Relaxed structures: SbO2

Films of SbO2 were cut with (001), (100) or (110) faces. Each has the bulk's composition, and bare surfaces. The in-plane lattice was held at the bulk's, and all atoms relaxed.

The (001) surface of SbO2 (C2/c), 11.7 Å film, relaxed in PBEsol (VASP):
27
Lattice="6.4985 0 0 -1.828 4.5186 0 0 0 23.7593" pbc="T T F"
O -0.67 2.804 6.071
O 2.019 2.989 6.313
Sb 3.952 2.904 6.637
Sb 0.524 3.76 7.481
O 4.439 4.45 7.7
O 3.912 1.482 7.943
O 0.185 2.294 8.898
Sb 5.323 0.827 9.204
O 2.195 3.84 9.297
O 0.182 0.166 10.461
Sb 1.827 2.25 10.496
O 4.397 1.878 10.599
O 0.423 3.238 11.664
Sb 4.914 3.303 11.88
O 2.907 3.368 12.095
O 0.761 0.209 13.16
O 4.976 1.921 13.298
Sb 1.503 4.355 13.263
O 1.135 2.765 14.463
Sb -0.165 1.259 14.555
O 3.145 4.311 14.861
O 1.246 0.605 15.816
O 5.389 2.156 16.059
Sb 2.806 2.846 16.279
Sb -0.622 3.701 17.122
O 1.311 3.616 17.446
O 4 3.802 17.688

The (100) surface of SbO2 (C2/c), 8.7 Å film, relaxed in PBEsol (VASP):
18
Lattice="4.8743 0 0 0 5.3962 0 0 0 20.9957" pbc="T T F"
O 4.354 1.488 6.45
O 0.52 4.186 6.45
Sb 0.898 0.514 7.423
Sb 3.976 3.212 7.423
O 0.38 2.264 8.675
O 4.494 4.962 8.675
O 2.189 0.764 9.755
O 2.686 3.462 9.755
Sb 1.219 2.329 10.498
Sb 3.656 5.027 10.498
O 4.626 1.197 11.241
O 0.249 3.895 11.241
O 2.057 2.395 12.321
O 2.818 5.093 12.321
Sb 3.335 1.446 13.573
Sb 1.539 4.144 13.573
O 1.917 0.473 14.546
O 2.957 3.171 14.546

The (110) surface of SbO2 (C2/c), 10.1 Å film, relaxed in PBEsol (VASP):
27
Lattice="5.3962 -0.0001 0 -1.553 6.3102 0 0 0 23.1856" pbc="T T F"
O 1.245 4.294 5.706
Sb 1.892 5.135 7.194
O 3.589 6.036 7.59
O 2.398 0.123 8.207
Sb 4.035 2.374 8.355
O 2.254 3.665 8.516
O -0.385 4.031 9.156
Sb -0.782 6.02 9.32
O 0.403 1.695 9.391
O 3.161 2.031 10.163
Sb 1.33 3.286 10.312
O 3 5.685 10.451
O 0.321 5.905 10.981
Sb 3.475 0.61 11.593
O -0.321 1.626 12.205
O 2.396 1.845 12.734
Sb 4.066 4.244 12.873
O 2.235 5.499 13.023
O -0.403 5.835 13.795
Sb 0.781 1.51 13.866
O 0.385 3.499 14.03
O 3.142 3.865 14.67
Sb 1.361 5.156 14.83
O 4.551 1.097 14.978
O 1.807 1.494 15.595
Sb 3.504 2.395 15.991
O 4.151 3.237 17.48
